Relaxed structures: WO3

In WO3, a fraction x of the O atoms was replaced by S. Every composition used one cell of 8 atoms with 6 of these sites, and the atoms and the lattice relaxed.

W2S3O3 (Fmmm), unstable to distortion according to a learned potential, relaxed in PBEsol (VASP):
{"group": "Fmmm", "cell": {"a": 7.557, "b": 8.451, "c": 9.357}, "sites": [["O", "4a", 0, 0, 0], ["O", "8e", 0.25, 0.25, 0], ["S", "4b", 0, 0, 0.5], ["S", "8c", 0, 0.25, 0.25], ["W", "8h", 0, 0.2281, 0]]}
